Relaxed structures: Y2O3

Shear strain was applied to Y2O3 between [100] and [010]. The strain is the decrease of the right angle between them, in hundredths of a radian. Only the atoms relaxed in the strained cells.

Y2O3 (C2/m), relaxed in SOGGA (VASP):
{"group": "C2/m", "cell": {"a": 13.784, "b": 3.466, "c": 8.541, "beta": 100.11}, "sites": [["O", "2a", 0, 0, 0], ["O", "4i", 0.0282, 0, 0.6564], ["O", "4i", 0.1283, 0.5, 0.283], ["O", "4i", 0.1747, 0.5, 0.9703], ["O", "4i", 0.2061, 0.5, 0.624], ["Y", "4i", 0.033, 0.5, 0.8129], ["Y", "4i", 0.1353, 0, 0.4871], ["Y", "4i", 0.1902, 0, 0.1369]]}

Y2O3 (C2/m), +1.12% shear strain between [100] and [010], relaxed in r2SCAN (our DFT code):
{"group": "P-1", "cell": {"a": 3.489, "b": 7.169, "c": 8.613, "alpha": 99.89, "beta": 90.11, "gamma": 103.44}, "sites": [["O", "1a", 0, 0, 0], ["O", "2i", 0.0267, 0.0582, 0.6569], ["O", "2i", 0.2934, 0.5868, 0.3767], ["O", "2i", 0.3249, 0.6507, 0.0302], ["O", "2i", 0.3717, 0.7448, 0.7177], ["Y", "2i", 0.1363, 0.2706, 0.4875], ["Y", "2i", 0.1905, 0.3811, 0.137], ["Y", "2i", 0.4689, 0.9342, 0.1866]]}

Y2O3 (C2/m), +1.12% shear strain between [100] and [010], relaxed in PBEsol (our DFT code):
{"group": "P-1", "cell": {"a": 3.471, "b": 7.111, "c": 8.558, "alpha": 99.86, "beta": 90.11, "gamma": 103.48}, "sites": [["O", "1a", 0, 0, 0], ["O", "2i", 0.0259, 0.057, 0.6566], ["O", "2i", 0.2937, 0.5874, 0.3764], ["O", "2i", 0.3248, 0.6506, 0.0299], ["O", "2i", 0.3711, 0.7438, 0.7173], ["Y", "2i", 0.1363, 0.2705, 0.4873], ["Y", "2i", 0.1903, 0.3808, 0.1369], ["Y", "2i", 0.4692, 0.9343, 0.1869]]}

Y2O3 (C2/m), +1.12% shear strain between [100] and [010], relaxed in SOGGA (VASP):
{"group": "P-1", "cell": {"a": 3.466, "b": 7.088, "c": 8.541, "alpha": 99.8, "beta": 90.11, "gamma": 103.51}, "sites": [["O", "1a", 0, 0, 0], ["O", "2i", 0.0255, 0.0564, 0.6564], ["O", "2i", 0.294, 0.5878, 0.376], ["O", "2i", 0.3248, 0.6506, 0.0297], ["O", "2i", 0.3708, 0.7434, 0.717], ["Y", "2i", 0.1363, 0.2705, 0.4871], ["Y", "2i", 0.1901, 0.3804, 0.1369], ["Y", "2i", 0.4691, 0.934, 0.1871]]}

Y2O3 (C2/m), +2.25% shear strain between [100] and [010], relaxed in r2SCAN (our DFT code):
{"group": "P-1", "cell": {"a": 3.49, "b": 7.151, "c": 8.613, "alpha": 99.89, "beta": 90.23, "gamma": 102.83}, "sites": [["O", "1a", 0, 0, 0], ["O", "2i", 0.0242, 0.0582, 0.6569], ["O", "2i", 0.2933, 0.5868, 0.3767], ["O", "2i", 0.3244, 0.6508, 0.0303], ["O", "2i", 0.3711, 0.7448, 0.7177], ["Y", "2i", 0.1374, 0.2706, 0.4875], ["Y", "2i", 0.1904, 0.3812, 0.1371], ["Y", "2i", 0.4708, 0.9342, 0.1866]]}

Y2O3 (C2/m), +2.25% shear strain between [100] and [010], relaxed in PBEsol (our DFT code):
{"group": "P-1", "cell": {"a": 3.471, "b": 7.093, "c": 8.558, "alpha": 99.86, "beta": 90.23, "gamma": 102.87}, "sites": [["O", "1a", 0, 0, 0], ["O", "2i", 0.0233, 0.057, 0.6566], ["O", "2i", 0.2938, 0.5873, 0.3764], ["O", "2i", 0.3243, 0.6506, 0.0299], ["O", "2i", 0.3703, 0.7438, 0.7173], ["Y", "2i", 0.1373, 0.2705, 0.4873], ["Y", "2i", 0.1903, 0.3809, 0.137], ["Y", "2i", 0.4712, 0.9343, 0.1869]]}

Y2O3 (C2/m), +2.25% shear strain between [100] and [010], relaxed in SOGGA (VASP):
{"group": "P-1", "cell": {"a": 3.467, "b": 7.07, "c": 8.541, "alpha": 99.8, "beta": 90.23, "gamma": 102.9}, "sites": [["O", "1a", 0, 0, 0], ["O", "2i", 0.0228, 0.0564, 0.6564], ["O", "2i", 0.294, 0.5877, 0.3761], ["O", "2i", 0.3243, 0.6506, 0.0298], ["O", "2i", 0.3699, 0.7434, 0.717], ["Y", "2i", 0.1374, 0.2705, 0.4871], ["Y", "2i", 0.1901, 0.3805, 0.1369], ["Y", "2i", 0.4713, 0.934, 0.1871]]}

Y2O3 (C2/m), +3.38% shear strain between [100] and [010], relaxed in r2SCAN (our DFT code):
{"group": "P-1", "cell": {"a": 3.49, "b": 7.132, "c": 8.613, "alpha": 99.89, "beta": 90.34, "gamma": 102.22}, "sites": [["O", "1a", 0, 0, 0], ["O", "2i", 0.0218, 0.0582, 0.6569], ["O", "2i", 0.2932, 0.5866, 0.3768], ["O", "2i", 0.3239, 0.6508, 0.0303], ["O", "2i", 0.3704, 0.7448, 0.7178], ["Y", "2i", 0.1384, 0.2705, 0.4875], ["Y", "2i", 0.1904, 0.3813, 0.1371], ["Y", "2i", 0.4726, 0.9342, 0.1865]]}

Y2O3 (C2/m), +3.38% shear strain between [100] and [010], relaxed in PBEsol (our DFT code):
{"group": "P-1", "cell": {"a": 3.471, "b": 7.074, "c": 8.558, "alpha": 99.86, "beta": 90.34, "gamma": 102.26}, "sites": [["O", "1a", 0, 0, 0], ["O", "2i", 0.0206, 0.057, 0.6566], ["O", "2i", 0.2937, 0.5872, 0.3765], ["O", "2i", 0.3239, 0.6506, 0.03], ["O", "2i", 0.3694, 0.7438, 0.7173], ["Y", "2i", 0.1384, 0.2704, 0.4872], ["Y", "2i", 0.1903, 0.381, 0.137], ["Y", "2i", 0.4733, 0.9343, 0.1868]]}

Y2O3 (C2/m), +3.38% shear strain between [100] and [010], relaxed in SOGGA (VASP):
{"group": "P-1", "cell": {"a": 3.467, "b": 7.051, "c": 8.541, "alpha": 99.8, "beta": 90.34, "gamma": 102.29}, "sites": [["O", "1a", 0, 0, 0], ["O", "2i", 0.0201, 0.0564, 0.6564], ["O", "2i", 0.2941, 0.5876, 0.3762], ["O", "2i", 0.3239, 0.6506, 0.0298], ["O", "2i", 0.369, 0.7434, 0.7171], ["Y", "2i", 0.1385, 0.2704, 0.4871], ["Y", "2i", 0.19, 0.3806, 0.137], ["Y", "2i", 0.4734, 0.934, 0.187]]}
